Relaxed structures: RuCuZn2

The outermost plane of Cu on both faces of a (110) film of RuCuZn2 was replaced by Ni, Pd or Ag. The film has 16 atoms in its cell. They relaxed, at the in-plane lattice that an earlier step gave it.

A (110) film of RuCuZn2, about 8 Å thick, relaxed in PBEsol:
16
Lattice="4.1602 0 0 0 5.8834 0 0 0 19.2497" pbc="T T F"
Zn 0 1.528 6.308
Zn 0 4.355 6.308
Cu 2.08 0 6.685
Ru 2.08 2.942 6.691
Ru 0 0 8.362
Cu 0 2.942 8.501
Zn 2.08 1.494 8.736
Zn 2.08 4.389 8.736
Zn 0 1.447 10.514
Zn 0 4.436 10.514
Cu 2.08 0 10.749
Ru 2.08 2.942 10.888
Ru 0 0 12.559
Cu 0 2.942 12.564
Zn 2.08 1.413 12.942
Zn 2.08 4.47 12.942

A (110) film of RuCuZn2, about 8 Å thick, with Ni for the outermost Cu, relaxed in PBEsol:
16
Lattice="4.1602 0 0 0 5.8834 0 0 0 19.6348" pbc="T T F"
Zn 0 1.507 6.465
Zn 0 4.376 6.465
Ru 2.08 2.942 6.884
Ni 2.08 0 7.026
Ru 0 0 8.506
Cu 0 2.942 8.659
Zn 2.08 1.516 8.956
Zn 2.08 4.368 8.956
Zn 0 1.426 10.678
Zn 0 4.457 10.678
Cu 2.08 0 10.976
Ru 2.08 2.942 11.129
Ni 0 2.942 12.609
Ru 0 0 12.751
Zn 2.08 1.435 13.17
Zn 2.08 4.449 13.17

A (110) film of RuCuZn2, about 8 Å thick, with Pd for the outermost Cu, relaxed in PBEsol:
16
Lattice="4.1602 0 0 0 5.8834 0 0 0 19.6348" pbc="T T F"
Zn 0 1.529 6.491
Zn 0 4.354 6.491
Pd 2.08 0 6.752
Ru 2.08 2.942 6.882
Ru 0 0 8.627
Cu 0 2.942 8.704
Zn 2.08 1.477 8.899
Zn 2.08 4.406 8.899
Zn 0 1.464 10.736
Zn 0 4.419 10.736
Cu 2.08 0 10.93
Ru 2.08 2.942 11.008
Ru 0 0 12.753
Pd 0 2.942 12.883
Zn 2.08 1.412 13.144
Zn 2.08 4.471 13.144

A (110) film of RuCuZn2, about 8 Å thick, with Ag for the outermost Cu, relaxed in PBEsol:
16
Lattice="4.1602 0 0 0 5.8834 0 0 0 19.6348" pbc="T T F"
Zn 0 1.595 6.475
Zn 0 4.289 6.475
Ag 2.08 0 6.6
Ru 2.08 2.942 6.889
Ru 0 0 8.563
Cu 0 2.942 8.708
Zn 2.08 1.484 8.925
Zn 2.08 4.399 8.925
Zn 0 1.457 10.709
Zn 0 4.426 10.709
Cu 2.08 0 10.927
Ru 2.08 2.942 11.072
Ru 0 0 12.746
Ag 0 2.942 13.035
Zn 2.08 1.347 13.16
Zn 2.08 4.536 13.16
